La2AlPb (Amm2)

This crystal was built from La2AlSi (Amm2) by replacing Si by Pb.

The geometry is from r2SCAN (our DFT code, 500 eV cutoff) under symmetry constraints. Values from the hybrid HSE06 (our DFT code), PBEsol (our DFT code) and the machine-learned potential MACE-MPA-0 follow a separate relaxation.

Computing times, on virtual CPUs of a shared Intel Xeon server
Method | k-points | One run
r2SCAN (our DFT code) | 9×8×8 | 2.5 min on 1 CPU
r2SCAN (VASP) | 9×8×8 | not given
PBEsol (our DFT code) | 9×8×8 | 75 s on 1 CPU
TPSS (VASP) | 9×8×8 | not given
MS0 (VASP) | 9×8×8 | not given
HSE06 (our DFT code) | 7×7×7 | 1.9 min on 4 CPUs
MACE-MPA-0 | n/a | under 1 s on 1 CPU
One run is the wall time to compute the 4-atom cell from scratch, at fixed geometry with those k-points, plus any analysis of its bands, orbitals and charges, which differs between methods.

The Fermi velocity is from interpolated bands, which at times puts it 10 to 20% too low. HSE06 tends to make a metal's bands too wide and its moments too large, so a GGA is often nearer to measurement. The density of states is a broadened average over interpolated bands, and can be 20% or more from the value at the Fermi level itself.

Formation energy (eV/atom): r2SCAN gives −0.627, HSE06 gives −0.657, PBEsol gives −0.488, MACE-MPA-0 gives −0.495
Volume per atom (Å³): r2SCAN gives 31.79, HSE06 gives 31.59, PBEsol gives 30.45, MACE-MPA-0 gives 31.57
Bulk modulus (GPa): HSE06 gives 54, PBEsol gives 53, MACE-MPA-0 gives 48
Density of states at E_F (states/eV per atom): r2SCAN gives 0.95, HSE06 gives 0.79, PBEsol gives 1.08
Shear modulus (GPa): HSE06 gives 31, PBEsol gives 25, MACE-MPA-0 gives 24
Debye temperature from elasticity (K): HSE06 gives 225, PBEsol gives 201, MACE-MPA-0 gives 197
Highest phonon at Γ (cm⁻¹): r2SCAN gives 224, HSE06 gives 230, PBEsol gives 236, MACE-MPA-0 gives 201
Mean Fermi velocity (10⁵ m/s): r2SCAN gives 2.3, HSE06 gives 2.8, PBEsol gives 2.2

It has no band gap in r2SCAN, and the states at the Fermi level are mainly La d. It has none in HSE06 either.

At 0 K, r2SCAN finds no imaginary vibration at the zone centre.

The crystal is orthorhombic (Amm2). Its primitive cell in fractional coordinates:
a, b, c = 4.419, 6.449, 6.449 Å; α, β, γ = 43.78°, 90°, 90°
Al 0 0.2792 0.2792
Pb 0.5 0.4348 0.4348
La 0 0.9992 0.9992
La 0.5 0.721 0.721